Relaxed structures: Mg2In5Bi

Films of Mg2In5Bi with (100) faces were cut to different thicknesses. Each has the bulk's composition, and bare surfaces. Indices refer to the conventional cell of the ordered crystal (Pbam). The in-plane lattice was held at the bulk's, and all atoms relaxed.

The (100) surface of Mg2In5Bi (Pbam), 6.8 Å film, relaxed in PBEsol:
16
Lattice="13.1433 0 0 0 4.4766 0 0 0 19.5766" pbc="T T F"
In 9.816 2.238 6.891
Bi 12.947 2.238 7.28
In 4.892 0 7.524
Mg 1.664 0 8.025
In 8.457 0 8.421
Mg 11.524 0 8.786
In 6.514 2.238 9.096
In 3.331 2.238 9.214
In 9.903 2.238 10.363
In 13.085 2.238 10.481
Mg 4.952 0 10.791
In 1.885 0 11.155
Mg 8.235 0 11.551
In 11.464 0 12.053
Bi 6.376 2.238 12.297
In 3.244 2.238 12.685

The (100) surface of Mg2In5Bi (Pbam), 6.8 Å film, relaxed in r2SCAN:
16
Lattice="13.0412 0 0 0 4.4751 0 0 0 19.5766" pbc="T T F"
In 9.706 2.238 6.759
Bi 12.844 2.238 7.274
In 4.776 0 7.558
Mg 1.649 0 7.948
In 8.461 0 8.473
Mg 11.48 0 8.755
In 6.47 2.238 9.045
In 3.299 2.238 9.26
In 9.82 2.238 10.317
In 12.99 2.238 10.531
Mg 4.96 0 10.822
In 1.941 0 11.103
Mg 8.17 0 11.629
In 11.296 0 12.019
Bi 6.323 2.238 12.302
In 3.185 2.238 12.818

The (100) surface of Mg2In5Bi (Pbam), 10.2 Å film, relaxed in PBEsol:
24
Lattice="13.1433 0 0 0 4.4766 0 0 0 22.9658" pbc="T T F"
In 4.767 0 7.142
Mg 1.777 0 7.385
In 9.925 2.238 7.739
Bi 13.073 2.238 7.952
In 6.591 2.238 8.098
In 3.359 2.238 8.812
In 8.376 0 9.282
Mg 11.644 0 9.404
Mg 4.978 0 10.269
In 1.823 0 10.459
In 9.863 2.238 10.949
In 0 2.238 11.483
Bi 6.572 2.238 11.483
In 3.28 2.238 12.017
In 11.32 0 12.507
Mg 8.165 0 12.697
Mg 1.499 0 13.562
In 4.767 0 13.683
In 9.785 2.238 14.154
In 6.553 2.238 14.868
Bi 0.07 2.238 15.014
In 3.218 2.238 15.227
Mg 11.367 0 15.581
In 8.377 0 15.824

The (100) surface of Mg2In5Bi (Pbam), 13.6 Å film, relaxed in PBEsol:
32
Lattice="13.1433 0 0 0 4.4766 0 0 0 26.355" pbc="T T F"
In 4.691 0 6.971
Mg 1.671 0 7.341
In 6.596 2.238 7.927
In 9.843 2.238 7.915
Bi 12.943 2.238 8.009
In 3.316 2.238 8.671
In 8.297 0 9.448
Mg 11.616 0 9.62
Mg 4.944 0 10.084
In 1.758 0 10.417
In 9.906 2.238 11.177
Bi 6.587 2.238 11.374
In 13.116 2.238 11.493
In 3.275 2.238 11.944
Mg 8.243 0 12.809
In 11.487 0 12.895
Mg 1.671 0 13.546
In 4.916 0 13.46
In 9.847 2.238 14.411
In 6.545 2.238 14.862
Bi 0.015 2.238 14.981
In 3.335 2.238 15.178
In 8.329 0 15.938
Mg 11.515 0 16.271
Mg 5.044 0 16.735
In 1.726 0 16.906
In 9.887 2.238 17.684
Bi 6.372 2.238 18.346
In 0.025 2.238 18.428
In 3.271 2.238 18.439
Mg 8.242 0 19.014
In 11.263 0 19.384

The (100) surface of Mg2In5Bi (Pbam), 16.9 Å film, relaxed in PBEsol:
40
Lattice="13.1433 0 0 0 4.4766 0 0 0 29.7441" pbc="T T F"
In 3.815 0 7.164
Bi 11.955 2.238 7.199
Mg 0.748 0 7.85
In 8.886 2.238 7.784
In 5.734 2.238 8.056
Mg 10.748 0 9.026
In 2.587 2.238 8.976
In 7.611 0 9.44
In 12.574 2.238 10.249
Mg 4.475 0 10.263
In 1.35 0 10.921
In 9.535 2.238 11.016
Bi 6.245 2.238 11.501
In 3.032 2.238 12.221
In 11.621 0 12.447
Mg 8.105 0 12.811
In 4.782 0 13.75
Mg 1.682 0 13.898
In 9.866 2.238 14.144
Bi 0 2.238 14.872
In 6.572 2.238 14.872
In 3.278 2.238 15.6
Mg 11.461 0 15.846
In 8.361 0 15.994
Mg 5.039 0 16.933
In 1.522 0 17.297
In 10.112 2.238 17.523
Bi 6.898 2.238 18.243
In 3.609 2.238 18.728
In 11.793 0 18.823
Mg 8.669 0 19.482
In 0.57 2.238 19.495
In 5.532 0 20.304
Mg 2.395 0 20.718
In 10.556 2.238 20.768
In 7.409 2.238 21.688
Mg 12.396 0 21.894
In 4.258 2.238 21.96
Bi 1.188 2.238 22.545
In 9.329 0 22.58
